Tetragonal Ba2Sr2TeSe3 from first principles

Ba2Sr2TeSe3 was modelled from BaS (Fm-3m) by replacing 75% of the S by Se in an ordered pattern, then replacing S by Te, then making a 1 + 1 superlattice of Ba and Sr (001) planes.

How was it computed?
The geometry is from PBE (GPAW, 450 eV cutoff) under symmetry constraints. Single-point runs followed with the hybrid HSE06 (VASP). Values from the machine-learned potential PET-OMat-S follow a separate relaxation.

Computing times, on virtual CPUs of a shared server
Method | k-points | One run
PBE (GPAW) | 4×4×4 | 2.6 min on 2 CPUs
revTPSS (VASP) | 4×4×4 | not given
HSE06 (VASP) | 2×2×2 | not given
PET-OMat-S | n/a | under 1 s on 1 CPU
One run is the wall time to compute the 8-atom cell from scratch, at fixed geometry with those k-points, plus any analysis of its bands, orbitals and charges, which differs between methods.

Spin-orbit coupling is left out of the properties listed below, though the crystal holds Te.

What does the calculation predict?
Property | Method and value
Band gap (eV) | PBE gives 1.94, HSE06 gives 2.77
Formation energy (eV/atom) | PBE gives −1.943, PET-OMat-S gives −1.939
Volume per atom (Å³) | PBE gives 36.13, PET-OMat-S gives 36.33
Bulk modulus (GPa) | PET-OMat-S gives 35
Harmonic-mean electron mass (m_e) | PBE gives 0.394
Harmonic-mean hole mass (m_e) | PBE gives 0.42

In PBE the gap is direct in this ordered cell; the valence edge is mainly Te p and Se p; the conduction edge is mainly Sr d and Ba d.

What is known of its stability?
At 0 K, PET-OMat-S finds no imaginary vibration in a supercell of 64 atoms.

Where are the atoms?
The crystal is tetragonal (P4/mmm). Its primitive cell in extended XYZ format, in Å:
8
Lattice="6.5907 0 0 0 6.5907 0 0 0 6.6551" pbc="T T T"
Se 3.295 3.295 3.328
Se 0 3.295 0
Se 0 0 3.328
Te 3.295 0 0
Sr 0 0 0
Sr 3.295 3.295 0
Ba 3.295 0 3.328
Ba 0 3.295 3.328

Sr has 4 Se at 3.30 to 3.33 and 2 Te at 3.30 Å.